Relaxed structures: Li2CuAs

In Li2CuAs, every Cu atom was replaced by Ag or Au. Each began in the structure of Li2CuAs, and the atoms and the lattice relaxed within its symmetry.

Li2CuAs (P63/mmc), relaxed in r2SCAN (our DFT code):
{"group": "P6_3/mmc", "cell": {"a": 4.152, "c": 7.926}, "sites": [["As", "2c", "1/3", "2/3", 0.25], ["Cu", "2b", 0, 0, 0.25], ["Li", "4f", "1/3", "2/3", 0.586]]}

Li2CuAs (P63/mmc), relaxed in LDA (GPAW):
{"group": "P6_3/mmc", "cell": {"a": 4.084, "c": 7.806}, "sites": [["As", "2c", "1/3", "2/3", 0.25], ["Cu", "2b", 0, 0, 0.25], ["Li", "4f", "1/3", "2/3", 0.5851]]}

Li2CuAs (P63/mmc), relaxed in vdW-DF3-opt1 (Quantum ESPRESSO):
{"group": "P6_3/mmc", "cell": {"a": 4.145, "c": 7.852}, "sites": [["As", "2c", "1/3", "2/3", 0.25], ["Cu", "2b", 0, 0, 0.25], ["Li", "4f", "1/3", "2/3", 0.5849]]}

Li2CuAs (P63/mmc), relaxed in r2SCAN+SOC (our DFT code):
{"group": "P6_3/mmc", "cell": {"a": 4.152, "c": 7.925}, "sites": [["As", "2c", "1/3", "2/3", 0.25], ["Cu", "2b", 0, 0, 0.25], ["Li", "4f", "1/3", "2/3", 0.586]]}

Li2CuAs (P63/mmc), relaxed in HSEsol (our DFT code):
{"group": "P6_3/mmc", "cell": {"a": 4.147, "c": 7.834}, "sites": [["As", "2c", "1/3", "2/3", 0.25], ["Cu", "2b", 0, 0, 0.25], ["Li", "4f", "1/3", "2/3", 0.5866]]}

Li2CuAs (P63/mmc), relaxed in HSE06 (our DFT code):
{"group": "P6_3/mmc", "cell": {"a": 4.192, "c": 7.875}, "sites": [["As", "2c", "1/3", "2/3", 0.25], ["Cu", "2b", 0, 0, 0.25], ["Li", "4f", "1/3", "2/3", 0.5865]]}

Li2AgAs (P63/mmc), relaxed in PBEsol (our DFT code):
{"group": "P6_3/mmc", "cell": {"a": 4.429, "c": 7.82}, "sites": [["Ag", "2b", 0, 0, 0.25], ["As", "2c", "1/3", "2/3", 0.25], ["Li", "4f", "1/3", "2/3", 0.5822]]}

Li2AgAs (P63/mmc), relaxed in LDA (GPAW):
{"group": "P6_3/mmc", "cell": {"a": 4.376, "c": 7.734}, "sites": [["Ag", "2b", 0, 0, 0.25], ["As", "2c", "1/3", "2/3", 0.25], ["Li", "4f", "1/3", "2/3", 0.5824]]}

Li2AgAs (P63/mmc), relaxed in vdW-DF3-opt1 (Quantum ESPRESSO):
{"group": "P6_3/mmc", "cell": {"a": 4.466, "c": 7.797}, "sites": [["Ag", "2b", 0, 0, 0.25], ["As", "2c", "1/3", "2/3", 0.25], ["Li", "4f", "1/3", "2/3", 0.582]]}

Li2AgAs (P63/mmc), relaxed in r2SCAN+SOC (our DFT code):
{"group": "P6_3/mmc", "cell": {"a": 4.48, "c": 7.835}, "sites": [["Ag", "2b", 0, 0, 0.25], ["As", "2c", "1/3", "2/3", 0.25], ["Li", "4f", "1/3", "2/3", 0.5826]]}

Li2AgAs (P63/mmc), relaxed in HSEsol (our DFT code):
{"group": "P6_3/mmc", "cell": {"a": 4.439, "c": 7.782}, "sites": [["Ag", "2b", 0, 0, 0.25], ["As", "2c", "1/3", "2/3", 0.25], ["Li", "4f", "1/3", "2/3", 0.5829]]}

Li2AgAs (P63/mmc), relaxed in HSE06 (our DFT code):
{"group": "P6_3/mmc", "cell": {"a": 4.491, "c": 7.827}, "sites": [["Ag", "2b", 0, 0, 0.25], ["As", "2c", "1/3", "2/3", 0.25], ["Li", "4f", "1/3", "2/3", 0.5824]]}

Li2AuAs (P63/mmc), unstable to distortion according to a learned potential, relaxed in PBEsol (our DFT code):
{"group": "P6_3/mmc", "cell": {"a": 4.391, "c": 7.922}, "sites": [["As", "2c", "1/3", "2/3", 0.25], ["Au", "2b", 0, 0, 0.25], ["Li", "4f", "1/3", "2/3", 0.5829]]}

Li2AuAs (P63/mmc), unstable to distortion according to a learned potential, relaxed in LDA (GPAW):
{"group": "P6_3/mmc", "cell": {"a": 4.363, "c": 7.83}, "sites": [["As", "2c", "1/3", "2/3", 0.25], ["Au", "2b", 0, 0, 0.25], ["Li", "4f", "1/3", "2/3", 0.5828]]}

Li2AuAs (P63/mmc), unstable to distortion according to a learned potential, relaxed in vdW-DF3-opt1 (Quantum ESPRESSO):
{"group": "P6_3/mmc", "cell": {"a": 4.431, "c": 7.888}, "sites": [["As", "2c", "1/3", "2/3", 0.25], ["Au", "2b", 0, 0, 0.25], ["Li", "4f", "1/3", "2/3", 0.5825]]}

Li2AuAs (P63/mmc), unstable to distortion according to a learned potential, relaxed in r2SCAN+SOC (our DFT code):
{"group": "P6_3/mmc", "cell": {"a": 4.41, "c": 7.956}, "sites": [["As", "2c", "1/3", "2/3", 0.25], ["Au", "2b", 0, 0, 0.25], ["Li", "4f", "1/3", "2/3", 0.5841]]}

Li2AuAs (P63/mmc), unstable to distortion according to a learned potential, relaxed in HSEsol (our DFT code):
{"group": "P6_3/mmc", "cell": {"a": 4.38, "c": 7.884}, "sites": [["As", "2c", "1/3", "2/3", 0.25], ["Au", "2b", 0, 0, 0.25], ["Li", "4f", "1/3", "2/3", 0.5835]]}

Li2AuAs (P63/mmc), unstable to distortion according to a learned potential, relaxed in HSE06 (our DFT code):
{"group": "P6_3/mmc", "cell": {"a": 4.426, "c": 7.932}, "sites": [["As", "2c", "1/3", "2/3", 0.25], ["Au", "2b", 0, 0, 0.25], ["Li", "4f", "1/3", "2/3", 0.5836]]}
